Hexagonal TiLi2 from first principles

This crystal was derived from TiZn2 (P63/mmc) by replacing Zn by Li.

We optimised the atoms and lattice with plane-wave PBE in VASP, keeping the symmetry. For comparison we relaxed it with the machine-learned potential SevenNet-0.

Computing times, on virtual CPUs of a shared server
Method | k-points | One run
PBE (VASP) | 7×7×4 | 4.1 min on 2 CPUs
SevenNet-0 | n/a | under 1 s on 1 CPU
One run is the wall time to compute the 12-atom cell from scratch, at fixed geometry with those k-points, plus any analysis of its bands, orbitals and charges, which differs between methods.

The density of states is a broadened average over interpolated bands, and can be 20% or more from the value at the Fermi level itself. Bulk TiLi2 was computed with parallel spins. At its relaxed geometry under PBE, the lower of two antiparallel starts ends about 40 meV per magnetic atom higher, and no other order was tried.

data_TiLi2
_symmetry_space_group_name_H-M 'P63/mmc'
_symmetry_Int_Tables_number 194
_cell_length_a 5.215
_cell_length_b 5.215
_cell_length_c 8.726
_cell_angle_alpha 90
_cell_angle_beta 90
_cell_angle_gamma 120
loop_
_atom_site_label
_atom_site_fract_x
_atom_site_fract_y
_atom_site_fract_z
Ti1 0.3333 0.6667 0.063
Li1 0 0 0
Li2 0.3444 0.1722 0.25

At 0 K, SevenNet-0 finds no imaginary vibration in a supercell of 48 atoms. In PBE it is unstable against its elements.

Property | PBE | SevenNet-0
Formation energy (eV/atom) | 0.384 | 0.288
Spin moment per atom (μB) | 0.77 | n/a
Volume per atom (Å³) | 17.13 | 15.98
Bulk modulus (GPa) | n/a | 69
Density of states within 0.4 eV of E_F (states/eV per atom) | 0.88 | n/a

It has no band gap in PBE.